Relaxed structures: Ba2BiTaO6

The crystal structure of Ba2BiTaO6 was changed from R-3 to C2/m or Fm-3m. The composition was held, and the atoms and the lattice relaxed within each structure's symmetry.

Ba2BiTaO6 (Fm-3m), unstable to distortion according to a learned potential, relaxed in PBE (GPAW):
{"group": "Fm-3m", "cell": {"a": 8.682}, "sites": [["Ba", "8c", 0.25, 0.25, 0.25], ["Bi", "4a", 0, 0, 0], ["O", "24e", 0, 0, 0.2691], ["Ta", "4b", 0, 0, 0.5]]}
